Relaxed structures: Pu3Ga

Films of Pu3Ga with (111) faces were cut to different thicknesses. Each has the bulk's composition, and bare surfaces. The in-plane lattice was held at the bulk's, and all atoms relaxed.

Pu3Ga (Pm-3m), spin-polarized, not the ground state, relaxed in PBEsol:
{"group": "Pm-3m", "cell": {"a": 4.441}, "sites": [["Ga", "1a", 0, 0, 0], ["Pu", "3c", 0, 0.5, 0.5]]}

Pu3Ga (Pm-3m), spin-polarized, not the ground state, relaxed in LDA:
{"group": "Pm-3m", "cell": {"a": 4.355}, "sites": [["Ga", "1a", 0, 0, 0], ["Pu", "3c", 0, 0.5, 0.5]]}

The (111) surface of Pu3Ga (Pm-3m), 5.1 Å film, spin-polarized, not the ground state, relaxed in PBEsol:
8
Lattice="6.2809 0 0 -3.1404 5.4394 0 0 0 15.5643" pbc="T T F"
Pu 0 1.847 6.477
Pu -1.541 4.516 6.477
Pu 1.541 4.516 6.477
Ga 3.14 1.813 6.613
Ga 0 3.626 8.951
Pu 1.6 0.924 9.087
Pu 4.681 0.924 9.087
Pu 3.14 3.592 9.087

The (111) surface of Pu3Ga (Pm-3m), 5.1 Å film, spin-polarized, not the ground state, relaxed in LDA:
8
Lattice="6.1589 0 0 -3.0795 5.3338 0 0 0 15.5643" pbc="T T F"
Pu 0 1.826 6.531
Pu -1.498 4.421 6.531
Pu 1.498 4.421 6.531
Ga 3.079 1.778 6.589
Pu 1.581 0.913 9.034
Pu 4.578 0.913 9.034
Pu 3.079 3.508 9.034
Ga 0 3.556 8.975

The (111) surface of Pu3Ga (Pm-3m), 7.7 Å film, spin-polarized, not the ground state, relaxed in PBEsol:
12
Lattice="6.2809 0 0 -3.1404 5.4394 0 0 0 18.1287" pbc="T T F"
Pu 0 1.864 6.497
Pu -1.526 4.508 6.497
Pu 1.526 4.508 6.497
Ga 3.14 1.813 6.557
Pu 1.57 0.907 9.064
Pu 4.711 0.907 9.064
Ga 0 3.626 9.064
Pu 3.14 3.626 9.064
Ga 0 0 11.572
Pu -1.526 2.745 11.632
Pu 1.526 2.745 11.632
Pu 0 5.389 11.632

The (111) surface of Pu3Ga (Pm-3m), 7.7 Å film, spin-polarized, not the ground state, relaxed in LDA:
12
Lattice="6.1589 0 0 -3.0795 5.3338 0 0 0 18.1287" pbc="T T F"
Pu 0 1.838 6.575
Ga 3.079 1.778 6.582
Pu -1.488 4.415 6.575
Pu 1.488 4.415 6.575
Pu 1.54 0.889 9.064
Pu 4.619 0.889 9.064
Ga 0 3.556 9.064
Pu 3.079 3.556 9.064
Ga 0 0 11.546
Pu -1.488 2.697 11.553
Pu 1.488 2.697 11.553
Pu 0 5.274 11.553

The (111) surface of Pu3Ga (Pm-3m), 10.3 Å film, spin-polarized, not the ground state, relaxed in PBEsol:
16
Lattice="6.2809 0 0 -3.1404 5.4394 0 0 0 20.693" pbc="T T F"
Pu 0 1.852 6.455
Pu -1.537 4.513 6.455
Pu 1.537 4.513 6.455
Ga 3.14 1.813 6.591
Ga 0 3.626 8.986
Pu 1.559 0.9 9.07
Pu 4.722 0.9 9.07
Pu 3.14 3.64 9.07
Pu -1.559 2.726 11.623
Pu 1.559 2.726 11.623
Pu 0 5.426 11.623
Ga 0 0 11.707
Ga 3.14 1.813 14.102
Pu 0 1.774 14.238
Pu -1.604 4.552 14.238
Pu 1.604 4.552 14.238

The (111) surface of Pu3Ga (Pm-3m), 10.3 Å film, spin-polarized, not the ground state, relaxed in LDA:
16
Lattice="6.1589 0 0 -3.0795 5.3338 0 0 0 20.693" pbc="T T F"
Pu 0 1.837 6.599
Ga 3.079 1.778 6.636
Pu -1.489 4.415 6.599
Pu 1.489 4.415 6.599
Pu 1.539 0.889 9.096
Pu 4.619 0.889 9.096
Ga 0 3.556 9.061
Pu 3.079 3.556 9.096
Ga 0 0 11.632
Pu 3.079 0 11.597
Pu -1.539 2.667 11.597
Pu 1.539 2.667 11.597
Pu 0 1.719 14.094
Ga 3.079 1.778 14.057
Pu -1.591 4.474 14.094
Pu 1.591 4.474 14.094
